Relaxed structures: Hf4ZrN5

Biaxial strain was applied to Hf4ZrN5 in the (001) plane. Positive strain is tensile. Indices refer to the conventional cell of the ordered crystal (Immm). On the cubic axes of the simpler crystal in which Zr and Hf aren't told apart, (001) is of the type {110}. The atoms and the rest of the lattice relaxed, so that the only stress is the imposed one.

Hf4ZrN5 (Immm), +0.5% biaxial strain in the (001) plane, relaxed in r2SCAN (VASP):
{"group": "Immm", "cell": {"a": 3.215, "b": 4.55, "c": 15.961}, "sites": [["Hf", "4i", 0, 0, 0.2], ["Hf", "4i", 0, 0, 0.4008], ["N", "2d", 0, 0.5, 0], ["N", "4j", 0, 0.5, 0.1998], ["N", "4j", 0, 0.5, 0.3963], ["Zr", "2a", 0, 0, 0]]}

Hf4ZrN5 (Immm), +0.5% biaxial strain in the (001) plane, relaxed in PBEsol (VASP):
{"group": "Immm", "cell": {"a": 3.198, "b": 4.526, "c": 15.871}, "sites": [["Hf", "4i", 0, 0, 0.2001], ["Hf", "4i", 0, 0, 0.4005], ["N", "2d", 0, 0.5, 0], ["N", "4j", 0, 0.5, 0.1997], ["N", "4j", 0, 0.5, 0.397], ["Zr", "2a", 0, 0, 0]]}

Hf4ZrN5 (Immm), +1% biaxial strain in the (001) plane, relaxed in r2SCAN (VASP):
{"group": "Immm", "cell": {"a": 3.231, "b": 4.572, "c": 15.903}, "sites": [["Hf", "4i", 0, 0, 0.1999], ["Hf", "4i", 0, 0, 0.4008], ["N", "2d", 0, 0.5, 0], ["N", "4j", 0, 0.5, 0.1997], ["N", "4j", 0, 0.5, 0.3963], ["Zr", "2a", 0, 0, 0]]}

Hf4ZrN5 (Immm), +1% biaxial strain in the (001) plane, relaxed in PBEsol (VASP):
{"group": "Immm", "cell": {"a": 3.214, "b": 4.549, "c": 15.813}, "sites": [["Hf", "4i", 0, 0, 0.2001], ["Hf", "4i", 0, 0, 0.4005], ["N", "2d", 0, 0.5, 0], ["N", "4j", 0, 0.5, 0.1997], ["N", "4j", 0, 0.5, 0.3971], ["Zr", "2a", 0, 0, 0]]}

Hf4ZrN5 (Immm), +1.5% biaxial strain in the (001) plane, relaxed in r2SCAN (VASP):
{"group": "Immm", "cell": {"a": 3.247, "b": 4.595, "c": 15.849}, "sites": [["Hf", "4i", 0, 0, 0.1999], ["Hf", "4i", 0, 0, 0.4008], ["N", "2d", 0, 0.5, 0], ["N", "4j", 0, 0.5, 0.1997], ["N", "4j", 0, 0.5, 0.3964], ["Zr", "2a", 0, 0, 0]]}

Hf4ZrN5 (Immm), +1.5% biaxial strain in the (001) plane, relaxed in PBEsol (VASP):
{"group": "Immm", "cell": {"a": 3.23, "b": 4.571, "c": 15.759}, "sites": [["Hf", "4i", 0, 0, 0.2001], ["Hf", "4i", 0, 0, 0.4005], ["N", "2d", 0, 0.5, 0], ["N", "4j", 0, 0.5, 0.1997], ["N", "4j", 0, 0.5, 0.3971], ["Zr", "2a", 0, 0, 0]]}

Hf4ZrN5 (Immm), +1.5% biaxial strain in the (001) plane, other dimensions held, relaxed in r2SCAN (VASP):
{"group": "Immm", "cell": {"a": 3.247, "b": 4.595, "c": 16.021}, "sites": [["Hf", "4i", 0, 0, 0.1998], ["Hf", "4i", 0, 0, 0.4009], ["N", "2d", 0, 0.5, 0], ["N", "4j", 0, 0.5, 0.1998], ["N", "4j", 0, 0.5, 0.3961], ["Zr", "2a", 0, 0, 0]]}

Hf4ZrN5 (Immm), +1.5% biaxial strain in the (001) plane, other dimensions held, relaxed in PBEsol (VASP):
{"group": "Immm", "cell": {"a": 3.23, "b": 4.571, "c": 15.931}, "sites": [["Hf", "4i", 0, 0, 0.2], ["Hf", "4i", 0, 0, 0.4006], ["N", "2d", 0, 0.5, 0], ["N", "4j", 0, 0.5, 0.1997], ["N", "4j", 0, 0.5, 0.3969], ["Zr", "2a", 0, 0, 0]]}
